Computed properties of NbRu2Mo5 (I4/mmm)

This crystal was derived from NbW2Mo5 (I4/mmm) by replacing W by Ru.

r2SCAN: meta-GGA DFT (our DFT code), gave the structure
HSE06: hybrid DFT (our DFT code), at the r2SCAN geometry
PBEsol: plane-wave DFT (our DFT code), relaxed for itself
PET-OMAD-S: machine-learned potential, relaxed for itself

Computing times, on virtual CPUs of a shared Intel Xeon server
Method | k-points | One run
r2SCAN (our DFT code) | 8×8×8 | 94 s on 1 CPU
PBEsol (our DFT code) | 8×8×8 | 60 s on 1 CPU
MS-PBEl (VASP) | 8×8×8 | not given
r2SCAN+SOC (our DFT code) | 8×8×8 | 2.2 min on 2 CPUs
HSE06 (our DFT code) | 7×7×7 | 66 s on 8 CPUs
HISS (our DFT code) | 7×7×7 | 90 s on 8 CPUs
PET-OMAD-S | n/a | under 1 s on 1 CPU
One run is the wall time to compute the 8-atom cell from scratch, at fixed geometry with those k-points, plus any analysis of its bands, orbitals and charges, which differs between methods.

A machine-learned potential finds that this structure, once disturbed, distorts and gains at least 26 meV per atom. HSE06 tends to make a metal's bands too wide and its moments too large, so a GGA is often nearer to measurement. The density of states is a broadened average over interpolated bands, and can be 20% or more from the value at the Fermi level itself.

The crystal is tetragonal (I4/mmm). Its primitive cell in JSON:
{"lattice_angstrom": [[-3.1424, 3.1424, 3.1199], [3.1424, -3.1424, 3.1199], [3.1424, 3.1424, -3.1199]], "species": ["Nb", "Mo", "Mo", "Mo", "Mo", "Mo", "Ru", "Ru"], "fractional": [[0.0, 0.0, 0.0], [0.5, 0.5, 0.0], [0.5, 0.5, 0.5], [0.5, 0.0, 0.0], [0.0, 0.0, 0.5], [0.0, 0.5, 0.0], [0.5, 0.0, 0.5], [0.0, 0.5, 0.5]]}

Property | r2SCAN | HSE06 | PBEsol | PET-OMAD-S
Formation energy (eV/atom) | 0.100 | n/a | 0.102 | 0.098
Volume per atom (Å³) | 15.40 | n/a | 15.12 | 15.13
Bulk modulus (GPa) | n/a | n/a | 276 | 259
Density of states at E_F (states/eV per atom) | 1.18 | 1.01 | 1.20 | n/a
Shear modulus (GPa) | n/a | n/a | 89 | 75
Debye temperature from elasticity (K) | n/a | n/a | 392 | 361

It has no band gap in r2SCAN, and the states at the Fermi level are mainly Mo d and Ru d. It has none in HSE06 or HISS either.

At 0 K, PBEsol finds it unstable, with imaginary vibration at the zone centre (down to 103i cm⁻¹). In r2SCAN it is unstable against its elements.